Crystal record: Nb4CN3 (P4/mmm)

Nb4CN3 was built from Ti4CN3 (P4/mmm; itself made from TiN by substitution) by replacing Ti by Nb.

How was it computed?
We optimised the atoms and lattice with plane-wave PBEsol, keeping the symmetry. For comparison we relaxed it with the machine-learned potential PET-OMAD-S and r2SCAN.

Computing times, on virtual CPUs of a shared Intel Xeon (Granite Rapids) server
Method | k-points | One run
PBEsol | 13×13×5 | 47 s on 1 CPU
r2SCAN | 13×13×5 | 1.7 min on 1 CPU
PET-OMAD-S | n/a | under 1 s on 1 CPU
One run is the wall time to compute the 8-atom cell from scratch, at fixed geometry with those k-points, plus any analysis of its bands, orbitals and charges, which differs between methods.

A machine-learned potential finds that this structure, once disturbed, distorts and gains at least 43 meV per atom. The density of states is a broadened average over interpolated bands, and can be 20% or more from the value at the Fermi level itself. The formation energy's elemental references include diamond-cubic C.

Where are the atoms?
data_Nb4CN3
_symmetry_space_group_name_H-M 'P4/mmm'
_symmetry_Int_Tables_number 123
_cell_length_a 3.108
_cell_length_b 3.108
_cell_length_c 8.808
_cell_angle_alpha 90
_cell_angle_beta 90
_cell_angle_gamma 90
loop_
_atom_site_label
_atom_site_fract_x
_atom_site_fract_y
_atom_site_fract_z
C1 0 0 0.5
N1 0 0 0
N2 0.5 0.5 0.2499
Nb1 0 0 0.2526
Nb2 0.5 0.5 0
Nb3 0.5 0.5 0.5

What does the calculation predict?
Property | PBEsol | PET-OMAD-S | r2SCAN
Formation energy (eV/atom) | −1.039 | −1.050 | −1.013
Volume per atom (Å³) | 10.63 | 10.63 | 10.86
Bulk modulus (GPa) | 330 | 305 | 319
Density of states at E_F (states/eV per atom) | 0.44 | n/a | 0.44
Shear modulus (GPa) | 168 | 150 | 161
Debye temperature from elasticity (K) | 679 | 642 | 666
Highest phonon at Γ (cm⁻¹) | 618 | 643 | 602

It has no band gap in PBEsol, and the states at the Fermi level are mainly Nb d.

What is known of its stability?
At 0 K, PBEsol finds it unstable, with imaginary vibration at the zone centre (down to 61i cm⁻¹).